Relaxed structures: GeTe

The crystal structure of GeTe was changed from rocksalt to Pnma, zinc blende, wurtzite or NiAs type. The composition was held, and the atoms and the lattice relaxed within each structure's symmetry.

GeTe (P63mc), unstable to distortion according to a learned potential, relaxed in PBEsol:
{"group": "P6_3mc", "cell": {"a": 5.012, "c": 6.033}, "sites": [["Ge", "2b", "1/3", "2/3", 0.9606], ["Te", "2b", "1/3", "2/3", 0.4244]]}

GeTe (P63/mmc), unstable to distortion according to a learned potential, relaxed in PBEsol:
{"group": "P6_3/mmc", "cell": {"a": 4.102, "c": 7.202}, "sites": [["Ge", "2a", 0, 0, 0], ["Te", "2c", "1/3", "2/3", 0.25]]}
